Relaxed structures: TaPd6Sb

In TaPd6Sb, every Pd atom was replaced by Ni, Ag, Pt or Au. Each began in the structure of TaPd6Sb, and the atoms and the lattice relaxed within its symmetry.

TaPd6Sb (P4/mmm), relaxed in PBEsol (our DFT code):
{"group": "P4/mmm", "cell": {"a": 3.942, "c": 7.963}, "sites": [["Pd", "1c", 0.5, 0.5, 0], ["Pd", "1d", 0.5, 0.5, 0.5], ["Pd", "4i", 0, 0.5, 0.2363], ["Sb", "1b", 0, 0, 0.5], ["Ta", "1a", 0, 0, 0]]}

TaPd6Sb (P4/mmm), relaxed in r2SCAN (our DFT code):
{"group": "P4/mmm", "cell": {"a": 3.969, "c": 8.023}, "sites": [["Pd", "1c", 0.5, 0.5, 0], ["Pd", "1d", 0.5, 0.5, 0.5], ["Pd", "4i", 0, 0.5, 0.2349], ["Sb", "1b", 0, 0, 0.5], ["Ta", "1a", 0, 0, 0]]}

TaPd6Sb (P4/mmm), relaxed in TM (VASP):
{"group": "P4/mmm", "cell": {"a": 3.951, "c": 7.96}, "sites": [["Pd", "1c", 0.5, 0.5, 0], ["Pd", "1d", 0.5, 0.5, 0.5], ["Pd", "4i", 0, 0.5, 0.238], ["Sb", "1b", 0, 0, 0.5], ["Ta", "1a", 0, 0, 0]]}

TaPd6Sb (P4/mmm), relaxed in HSE12s (our DFT code):
{"group": "P4/mmm", "cell": {"a": 3.952, "c": 7.994}, "sites": [["Pd", "1c", 0.5, 0.5, 0], ["Pd", "1d", 0.5, 0.5, 0.5], ["Pd", "4i", 0, 0.5, 0.2353], ["Sb", "1b", 0, 0, 0.5], ["Ta", "1a", 0, 0, 0]]}

TaPd6Sb (P4/mmm), relaxed in HSE06 (our DFT code):
{"group": "P4/mmm", "cell": {"a": 3.956, "c": 8.013}, "sites": [["Pd", "1c", 0.5, 0.5, 0], ["Pd", "1d", 0.5, 0.5, 0.5], ["Pd", "4i", 0, 0.5, 0.2353], ["Sb", "1b", 0, 0, 0.5], ["Ta", "1a", 0, 0, 0]]}

TaNi6Sb (P4/mmm), relaxed in PBEsol (our DFT code):
{"group": "P4/mmm", "cell": {"a": 3.652, "c": 7.324}, "sites": [["Ni", "1c", 0.5, 0.5, 0], ["Ni", "1d", 0.5, 0.5, 0.5], ["Ni", "4i", 0, 0.5, 0.2408], ["Sb", "1b", 0, 0, 0.5], ["Ta", "1a", 0, 0, 0]]}

TaNi6Sb (P4/mmm), relaxed in r2SCAN (our DFT code):
{"group": "P4/mmm", "cell": {"a": 3.663, "c": 7.35}, "sites": [["Ni", "1c", 0.5, 0.5, 0], ["Ni", "1d", 0.5, 0.5, 0.5], ["Ni", "4i", 0, 0.5, 0.2405], ["Sb", "1b", 0, 0, 0.5], ["Ta", "1a", 0, 0, 0]]}

TaNi6Sb (P4/mmm), relaxed in TM (VASP):
{"group": "P4/mmm", "cell": {"a": 3.653, "c": 7.317}, "sites": [["Ni", "1c", 0.5, 0.5, 0], ["Ni", "1d", 0.5, 0.5, 0.5], ["Ni", "4i", 0, 0.5, 0.242], ["Sb", "1b", 0, 0, 0.5], ["Ta", "1a", 0, 0, 0]]}

TaNi6Sb (P4/mmm), relaxed in HSE06 (our DFT code):
{"group": "P4/mmm", "cell": {"a": 3.653, "c": 7.352}, "sites": [["Ni", "1c", 0.5, 0.5, 0], ["Ni", "1d", 0.5, 0.5, 0.5], ["Ni", "4i", 0, 0.5, 0.2395], ["Sb", "1b", 0, 0, 0.5], ["Ta", "1a", 0, 0, 0]]}

TaAg6Sb (P4/mmm), relaxed in r2SCAN (our DFT code):
{"group": "P4/mmm", "cell": {"a": 4.375, "c": 7.674}, "sites": [["Ag", "1c", 0.5, 0.5, 0], ["Ag", "1d", 0.5, 0.5, 0.5], ["Ag", "4i", 0, 0.5, 0.2398], ["Sb", "1b", 0, 0, 0.5], ["Ta", "1a", 0, 0, 0]]}

TaAg6Sb (P4/mmm), relaxed in TM (VASP):
{"group": "P4/mmm", "cell": {"a": 4.285, "c": 7.76}, "sites": [["Ag", "1c", 0.5, 0.5, 0], ["Ag", "1d", 0.5, 0.5, 0.5], ["Ag", "4i", 0, 0.5, 0.2423], ["Sb", "1b", 0, 0, 0.5], ["Ta", "1a", 0, 0, 0]]}

TaAg6Sb (P4/mmm), relaxed in HSE06 (our DFT code) (doubtful: it relaxed to a cell whose proportions differ from the given one's by over 8%):
{"group": "P4/mmm", "cell": {"a": 4.432, "c": 7.517}, "sites": [["Ag", "1c", 0.5, 0.5, 0], ["Ag", "1d", 0.5, 0.5, 0.5], ["Ag", "4i", 0, 0.5, 0.2422], ["Sb", "1b", 0, 0, 0.5], ["Ta", "1a", 0, 0, 0]]}

TaPt6Sb (P4/mmm), unstable to distortion according to a learned potential, relaxed in r2SCAN (our DFT code):
{"group": "P4/mmm", "cell": {"a": 3.987, "c": 8.189}, "sites": [["Pt", "1c", 0.5, 0.5, 0], ["Pt", "1d", 0.5, 0.5, 0.5], ["Pt", "4i", 0, 0.5, 0.2323], ["Sb", "1b", 0, 0, 0.5], ["Ta", "1a", 0, 0, 0]]}

TaPt6Sb (P4/mmm), unstable to distortion according to a learned potential, relaxed in TM (VASP):
{"group": "P4/mmm", "cell": {"a": 3.971, "c": 8.098}, "sites": [["Pt", "1c", 0.5, 0.5, 0], ["Pt", "1d", 0.5, 0.5, 0.5], ["Pt", "4i", 0, 0.5, 0.2355], ["Sb", "1b", 0, 0, 0.5], ["Ta", "1a", 0, 0, 0]]}

TaPt6Sb (P4/mmm), unstable to distortion according to a learned potential, relaxed in HSE06 (our DFT code):
{"group": "P4/mmm", "cell": {"a": 3.975, "c": 8.144}, "sites": [["Pt", "1c", 0.5, 0.5, 0], ["Pt", "1d", 0.5, 0.5, 0.5], ["Pt", "4i", 0, 0.5, 0.2336], ["Sb", "1b", 0, 0, 0.5], ["Ta", "1a", 0, 0, 0]]}

TaAu6Sb (P4/mmm), relaxed in r2SCAN (our DFT code):
{"group": "P4/mmm", "cell": {"a": 4.214, "c": 8.418}, "sites": [["Au", "1c", 0.5, 0.5, 0], ["Au", "1d", 0.5, 0.5, 0.5], ["Au", "4i", 0, 0.5, 0.2308], ["Sb", "1b", 0, 0, 0.5], ["Ta", "1a", 0, 0, 0]]}

TaAu6Sb (P4/mmm), relaxed in TM (VASP):
{"group": "P4/mmm", "cell": {"a": 4.189, "c": 8.259}, "sites": [["Au", "1c", 0.5, 0.5, 0], ["Au", "1d", 0.5, 0.5, 0.5], ["Au", "4i", 0, 0.5, 0.2356], ["Sb", "1b", 0, 0, 0.5], ["Ta", "1a", 0, 0, 0]]}

TaAu6Sb (P4/mmm), relaxed in HSE12s (our DFT code):
{"group": "P4/mmm", "cell": {"a": 4.31, "c": 8.003}, "sites": [["Au", "1c", 0.5, 0.5, 0], ["Au", "1d", 0.5, 0.5, 0.5], ["Au", "4i", 0, 0.5, 0.2347], ["Sb", "1b", 0, 0, 0.5], ["Ta", "1a", 0, 0, 0]]}

TaAu6Sb (P4/mmm), relaxed in HSE06 (our DFT code):
{"group": "P4/mmm", "cell": {"a": 4.282, "c": 8.11}, "sites": [["Au", "1c", 0.5, 0.5, 0], ["Au", "1d", 0.5, 0.5, 0.5], ["Au", "4i", 0, 0.5, 0.2339], ["Sb", "1b", 0, 0, 0.5], ["Ta", "1a", 0, 0, 0]]}

TaAu6Sb (P4/mmm), held on the lattice of TaPd6Sb, relaxed in PBEsol (our DFT code):
{"group": "P4/mmm", "cell": {"a": 3.942, "c": 7.963}, "sites": [["Au", "1c", 0.5, 0.5, 0], ["Au", "1d", 0.5, 0.5, 0.5], ["Au", "4i", 0, 0.5, 0.2414], ["Sb", "1b", 0, 0, 0.5], ["Ta", "1a", 0, 0, 0]]}

TaAu6Sb (P4/mmm), held on the lattice of TaPd6Sb, relaxed in r2SCAN (our DFT code):
{"group": "P4/mmm", "cell": {"a": 3.969, "c": 8.022}, "sites": [["Au", "1c", 0.5, 0.5, 0], ["Au", "1d", 0.5, 0.5, 0.5], ["Au", "4i", 0, 0.5, 0.241], ["Sb", "1b", 0, 0, 0.5], ["Ta", "1a", 0, 0, 0]]}

TaAu6Sb (P4/mmm), held on the lattice of TaPd6Sb, relaxed in TM (VASP):
{"group": "P4/mmm", "cell": {"a": 3.951, "c": 7.96}, "sites": [["Au", "1c", 0.5, 0.5, 0], ["Au", "1d", 0.5, 0.5, 0.5], ["Au", "4i", 0, 0.5, 0.2426], ["Sb", "1b", 0, 0, 0.5], ["Ta", "1a", 0, 0, 0]]}

TaAu6Sb (P4/mmm), held on the lattice of TaPd6Sb, relaxed in HSE06 (our DFT code):
{"group": "P4/mmm", "cell": {"a": 3.956, "c": 8.013}, "sites": [["Au", "1c", 0.5, 0.5, 0], ["Au", "1d", 0.5, 0.5, 0.5], ["Au", "4i", 0, 0.5, 0.2415], ["Sb", "1b", 0, 0, 0.5], ["Ta", "1a", 0, 0, 0]]}
